Relaxed structures: SiC

One point defect at a time was put into strained SiC: Si vacancy; O interstitial; Li interstitial. The perfect cell has 32 atoms. Its lattice was held, and the atoms relaxed.

SiC (I-4m2), under +1% of biaxial strain in the (001) plane, relaxed in PBE (VASP):
{"group": "I-4m2", "cell": {"a": 3.133, "c": 4.345}, "sites": [["C", "2a", 0, 0, 0], ["Si", "2d", 0, 0.5, 0.75]]}

A neutral Si vacancy in SiC (I-4m2), under +1% of biaxial strain in the (001) plane, 32-atom cell, spin-polarized, relaxed in PBE (VASP):
{"group": "I-42m", "cell": {"a": 8.861, "c": 8.691}, "sites": [["C", "8i", 0.124, 0.124, 0.8749], ["C", "8i", 0.1381, 0.1381, 0.3631], ["C", "16j", 0.1245, 0.3751, 0.1247], ["Si", "2a", 0, 0, 0], ["Si", "4c", 0, 0.5, 0], ["Si", "8i", 0.2492, 0.2492, 0.0017], ["Si", "16j", 0.002, 0.2494, 0.749]]}

A neutral O interstitial in SiC (I-4m2), under +1% of biaxial strain in the (001) plane, 32-atom cell, relaxed in PBE (VASP):
33
Lattice="0 -6.2654 -4.3453 6.2654 0 4.3453 0 -6.2654 4.3453" pbc="T T T"
Si 1.547 -6.266 -3.241
C 1.552 -7.822 -2.157
Si 0.001 -10.959 -1.062
Si 0.029 -7.817 -1.065
Si 3.073 -7.81 -1.068
Si 0.007 -4.685 -1.078
C 0.005 -9.379 0.03
C 0.019 -6.255 0.016
C 3.176 -6.195 -0.047
C 0.003 -3.119 0.017
C 6.174 -6.184 0.137
Si 1.618 -9.448 1.038
Si 1.644 -6.215 1.028
Si 4.709 -9.401 1.112
Si 1.583 -3.106 1.098
Si 4.697 -3.122 1.125
Si 4.656 -6.203 1.161
C 1.961 -7.856 1.923
C 1.577 -10.959 2.179
C 4.777 -7.823 2.181
C 1.583 -4.677 2.177
C 4.688 -4.666 2.225
C 4.585 -1.56 2.202
O 0.835 -7.25 2.54
Si 3.16 -10.928 3.242
Si 3.265 -7.837 3.259
Si 3.136 -4.688 3.27
Si 5.917 -1.506 3.503
C 3.122 -6.268 4.344
C 3.168 -3.14 4.335
C 3.151 -9.381 4.354
Si 4.701 -6.259 5.45
C 4.719 -4.684 6.517

A neutral Li interstitial in SiC (I-4m2), under +1% of biaxial strain in the (001) plane, 32-atom cell, relaxed in PBE (VASP):
{"group": "I-42m", "cell": {"a": 8.861, "c": 8.691}, "sites": [["C", "8i", 0.1253, 0.1253, 0.6257], ["C", "8i", 0.1261, 0.1261, 0.1231], ["C", "16j", 0.1235, 0.3741, 0.874], ["Li", "2b", 0, 0, 0.5], ["Si", "4d", 0, 0.5, 0.25], ["Si", "4e", 0, 0, 0.2397], ["Si", "8f", 0, 0.2503, 0], ["Si", "8g", 0, 0.2588, 0.5], ["Si", "8i", 0.2498, 0.2498, 0.2503]]}
